Orthorhombic VSbCl from first principles

VSbCl was derived from VAsCl (P-6m2; itself made from MoS2 by substitution) by replacing As by Sb.

Method
Structure relaxed by PBE+D3(BJ) in the program VASP. Also run on that structure: r2SCAN (our DFT code).

Computing times, on virtual CPUs of a shared Intel Xeon (Granite Rapids) server
Method | k-points | One run
PBE+D3(BJ) (VASP) | 11×7×3 | not given
r2SCAN (our DFT code) | 11×7×3 | 4.5 min on 4 CPUs
One run is the wall time to compute the 12-atom cell from scratch, at fixed geometry with those k-points, plus any analysis of its bands, orbitals and charges, which differs between methods.

A machine-learned potential finds that this structure, once disturbed, distorts and gains at least 24 meV per atom. The density of states is a broadened average over interpolated bands, and can be 20% or more from the value at the Fermi level itself. Bulk VSbCl was computed with one antiparallel order, which can lower its symmetry. At its relaxed geometry under PBE+D3(BJ), the parallel order ends about 240 meV per magnetic atom higher, and no other order was tried.

Properties
Property | PBE+D3(BJ) | r2SCAN
Formation energy (eV/atom) | −0.423 | n/a
Spin moment per atom (μB) | 0.00 | 0.36
Volume per atom (Å³) | 20.59 | n/a
Density of states within 0.4 eV of E_F (states/eV per atom) | 0.73 | 0.47

It has no band gap in PBE+D3(BJ), and the states at the Fermi level are mainly V d.

Structure
Orthorhombic, Amm2 (No. 38), with a = 13.932 Å, b = 3.310 Å, c = 5.357 Å
Cl 4c (0.3872, 0, 0.676)
V 2a (0, 0, 0.668), 2b (1/2, 0, 0.334)
Sb 4c (0.1489, 0, 0.323)